Monoclinic HfSnSe2Te2 from first principles

HfSnSe2Te2 was built from HfPtSe2Te2 (P2/m; itself made from PtSe2 by substitution) by replacing Pt by Sn.

The geometry is from rVV10 (420 eV cutoff) under symmetry constraints. Single-point runs followed with r2SCAN.

Computing times, on virtual CPUs of a shared Intel Xeon (Granite Rapids) server
Method | k-points | One run
rVV10 | 6×10×6 | 2.3 min on 2 CPUs
r2SCAN | 6×10×6 | 3.7 min on 1 CPU
HSE06 | 3×5×4 | 3.9 min on 2 CPUs
One run is the wall time to compute the 6-atom cell from scratch, at fixed geometry with those k-points, plus any analysis of its bands, orbitals and charges, which differs between methods.

The density of states is a broadened average over interpolated bands, and can be 20% or more from the value at the Fermi level itself. The geometry comes from the rVV10 functional, which tends to make lattice constants too large, by up to about 3%.

data_HfSnSe2Te2
_symmetry_space_group_name_H-M 'P2/m'
_symmetry_Int_Tables_number 10
_cell_length_a 6.977
_cell_length_b 3.884
_cell_length_c 7.223
_cell_angle_alpha 90
_cell_angle_beta 110.19
_cell_angle_gamma 90
loop_
_atom_site_label
_atom_site_fract_x
_atom_site_fract_y
_atom_site_fract_z
Se1 0.2303 0.5 0.2343
Te1 0.7156 0 0.2247
Hf1 0 0 0
Sn1 0 0.5 0.5

Property | rVV10 | r2SCAN
Formation energy (eV/atom) | −0.579 | n/a
Volume per atom (Å³) | 30.62 | n/a
Density of states at E_F (states/eV per atom) | 0.43 | 0.36

It has no band gap in rVV10, and the states at the Fermi level are mainly Te p and Se p.